Crystal record: V12Cr2SiGe (Fm-3)

This crystal was modelled from V6MoSi (Pm-3) by replacing 50% of the Si by Ge in an ordered pattern, then replacing Mo by Cr.

We optimised the atoms and lattice with plane-wave r2SCAN in VASP, keeping the symmetry. For comparison we relaxed it with the machine-learned potential PET-OMat-S and vdW-DF2 (VASP).

Computing times, on virtual CPUs of a shared Intel Xeon server
Method | k-points | One run
r2SCAN (VASP) | 6×6×6 | 4.8 min on 4 CPUs
vdW-DF2 (VASP) | 6×6×6 | 2.4 min on 8 CPUs
PET-OMat-S | n/a | under 1 s on 1 CPU
One run is the wall time to compute the 16-atom cell from scratch, at fixed geometry with those k-points, plus any analysis of its bands, orbitals and charges, which differs between methods.

The properties listed below are for a state with no moment on Cr. vdW-DF2 is the second nonlocal van der Waals functional, made for molecules. The density of states is a broadened average over interpolated bands, and can be 20% or more from the value at the Fermi level itself.

The crystal is cubic (Fm-3). Its primitive cell in fractional coordinates:
a, b, c = 6.637, 6.637, 6.637 Å; α, β, γ = 90°, 60°, 60°
Ge 0.5 0.25 0.75
Si 0.5 0.75 0.25
V 0.2437 0.1261 0.1302
V 0.2437 0.6302 0.6261
V 0.7563 0.8698 0.8739
V 0.7563 0.3739 0.3698
V 0.5 0.8698 0.6261
V 0.5 0.3739 0.1302
V 0.5 0.1261 0.3698
V 0.5 0.6302 0.8739
V 0.996 0.3739 0.8739
V 0.004 0.8698 0.3698
V 0.996 0.6302 0.1302
V 0.004 0.1261 0.6261
Cr 0 0 0
Cr 0 0.5 0.5

Method | Formation energy (eV/atom) | Volume per atom (Å³) | Bulk modulus (GPa) | Density of states within 0.4 eV of E_F (states/eV per atom)
r2SCAN | −0.197 | 12.92 | n/a | 0.90
PET-OMat-S | −0.214 | 13.13 | 194 | n/a
vdW-DF2 | −0.115 | 13.75 | n/a | 1.11

It has no band gap in r2SCAN, and the states at the Fermi level are mainly V d.

At 0 K, PET-OMat-S finds no imaginary vibration at the zone centre.